Relaxed structures: Ga2O3

In Ga2O3, one Ga atom in 14 (5-fold site) was replaced by Si or Sn. All runs used one cell of 35 atoms, in which the atoms and the lattice relaxed.

Ga2O3 (R3m), relaxed in r2SCAN (VASP):
{"group": "R3m", "cell": {"a": 3.151, "c": 17.903}, "sites": [["Ga", "3a", 0, 0, 0.4999], ["Ga", "3a", 0, 0, 0.9996], ["O", "3a", 0, 0, 0.1116], ["O", "3a", 0, 0, 0.6647], ["O", "3a", 0, 0, 0.886]]}

Si substituting for Ga (5-fold site) in Ga2O3 (R3m), 1 in 14, relaxed in r2SCAN (VASP):
{"group": "R3", "cell": {"a": 8.343, "c": 17.764}, "sites": [["Ga", "3a", 0, 0, 0.5002], ["Ga", "9b", 0.0466, 0.8084, 0.1668], ["Ga", "9b", 0.0519, 0.8119, 0.6672], ["Ga", "9b", 0.1409, 0.4274, 0.5003], ["Ga", "9b", 0.1445, 0.4262, 0.0004], ["O", "3a", 0, 0, 0.1067], ["O", "3a", 0, 0, 0.3366], ["O", "3a", 0, 0, 0.8964], ["O", "9b", 0.0414, 0.8255, 0.0015], ["O", "9b", 0.0472, 0.8119, 0.7808], ["O", "9b", 0.0511, 0.8101, 0.5554], ["O", "9b", 0.1439, 0.425, 0.3349], ["O", "9b", 0.1456, 0.425, 0.1139], ["O", "9b", 0.1481, 0.4303, 0.8881], ["Si", "3a", 0, 0, 0.9997]]}

Si substituting for Ga (5-fold site) in Ga2O3 (R3m), 1 in 14, relaxed in PBEsol (VASP):
{"group": "R3", "cell": {"a": 8.355, "c": 17.756}, "sites": [["Ga", "3a", 0, 0, 0.4999], ["Ga", "9b", 0.0467, 0.8081, 0.1668], ["Ga", "9b", 0.0518, 0.8122, 0.6671], ["Ga", "9b", 0.1409, 0.4273, 0.5003], ["Ga", "9b", 0.1443, 0.4265, 0.0002], ["O", "3a", 0, 0, 0.1063], ["O", "3a", 0, 0, 0.3369], ["O", "3a", 0, 0, 0.8966], ["O", "9b", 0.0418, 0.8244, 0.0015], ["O", "9b", 0.0472, 0.812, 0.781], ["O", "9b", 0.051, 0.8103, 0.5553], ["O", "9b", 0.1439, 0.4251, 0.335], ["O", "9b", 0.1455, 0.4251, 0.1139], ["O", "9b", 0.1482, 0.4308, 0.888], ["Si", "3a", 0, 0, 0.0002]]}

Sn substituting for Ga (5-fold site) in Ga2O3 (R3m), 1 in 14, relaxed in r2SCAN (VASP):
{"group": "R3", "cell": {"a": 8.452, "c": 18.011}, "sites": [["Ga", "3a", 0, 0, 0.4995], ["Ga", "9b", 0.044, 0.8112, 0.6668], ["Ga", "9b", 0.0481, 0.8058, 0.169], ["Ga", "9b", 0.1392, 0.4248, 0.4976], ["Ga", "9b", 0.1415, 0.4343, 0.9995], ["O", "3a", 0, 0, 0.1157], ["O", "3a", 0, 0, 0.3355], ["O", "3a", 0, 0, 0.886], ["O", "9b", 0.0468, 0.8105, 0.5552], ["O", "9b", 0.0476, 0.8088, 0.7816], ["O", "9b", 0.0523, 0.7978, 0.0016], ["O", "9b", 0.1411, 0.4302, 0.8881], ["O", "9b", 0.1419, 0.4306, 0.3368], ["O", "9b", 0.1428, 0.4298, 0.114], ["Sn", "3a", 0, 0, 0.0004]]}

Sn substituting for Ga (5-fold site) in Ga2O3 (R3m), 1 in 14, relaxed in PBEsol (VASP):
{"group": "R3", "cell": {"a": 8.46, "c": 18.005}, "sites": [["Ga", "3a", 0, 0, 0.4994], ["Ga", "9b", 0.044, 0.8113, 0.6664], ["Ga", "9b", 0.0481, 0.8057, 0.1689], ["Ga", "9b", 0.1392, 0.4248, 0.4975], ["Ga", "9b", 0.1414, 0.4344, 0.9995], ["O", "3a", 0, 0, 0.1158], ["O", "3a", 0, 0, 0.3359], ["O", "3a", 0, 0, 0.8858], ["O", "9b", 0.0469, 0.8107, 0.5551], ["O", "9b", 0.0477, 0.8088, 0.7817], ["O", "9b", 0.0525, 0.7973, 0.0018], ["O", "9b", 0.1411, 0.4304, 0.8881], ["O", "9b", 0.142, 0.4307, 0.3371], ["O", "9b", 0.1427, 0.4297, 0.1141], ["Sn", "3a", 0, 0, 0.0003]]}
